Computed properties of CsRb3Cd4O2Se4 (P1)

CsRb3Cd4O2Se4 was derived from Cs2Cd2OSe2 (C2/m) by replacing 75% of the Cs by Rb in an ordered pattern.

We optimised the atoms and lattice with plane-wave HSE06 in VASP. For comparison we relaxed it with r2SCAN (VASP) and the machine-learned potential SevenNet-0.

Computing times, on virtual CPUs of a shared Intel Xeon server
Method | k-points | One run
HSE06 (VASP) | 2×2×2 | 6.5 min on 16 CPUs
r2SCAN (VASP) | 5×4×4 | 2.5 min on 16 CPUs
SevenNet-0 | n/a | under 1 s on 1 CPU
One run is the wall time to compute the 14-atom cell from scratch, at fixed geometry with those k-points, plus any analysis of its bands, orbitals and charges, which differs between methods. Semilocal runs correct the energies, forces and stresses of HSE06 (VASP) for a coarse k-mesh, and a single run's time leaves them out.

The HSE06 k-mesh is coarse, which can put its gap about 0.1 eV off.

The crystal is triclinic (P1). Its primitive cell in POSCAR format:
CsRb3Cd4O2Se4
1.0
6.6711 -2.1694 0.0522
2.4351 2.1668 6.9164
0.0012 -8.674 0.0017
O Se Cd Rb Cs
2 4 4 3 1
Direct
0.0044 0.9936 0.9914
0.0039 0.9943 0.5033
0.6453 0.7435 0.2737
0.6437 0.7403 0.7754
0.3545 0.2599 0.7274
0.3567 0.259 0.2243
0.2831 0.0719 0.9472
0.2829 0.0733 0.4476
0.7184 0.9269 0.051
0.7176 0.9267 0.5536
0.1941 0.7063 0.1279
0.1914 0.7079 0.6294
0.8091 0.2908 0.8705
0.7951 0.3058 0.3774

Property | HSE06 | r2SCAN | SevenNet-0
Band gap (eV) | 2.40 | 1.87 | n/a
Formation energy (eV/atom) | −1.085 | −1.185 | −0.990
Volume per atom (Å³) | 28.51 | 28.07 | 29.64
Bulk modulus (GPa) | n/a | n/a | 20
Harmonic-mean electron mass (m_e) | n/a | 0.233 | n/a
Harmonic-mean hole mass (m_e) | n/a | 0.70 | n/a

In HSE06 the gap is direct in this ordered cell; the valence edge is mainly Se p and O p; the conduction edge is mainly Cd s and Se s.

At 0 K, SevenNet-0 finds no imaginary vibration at the zone centre.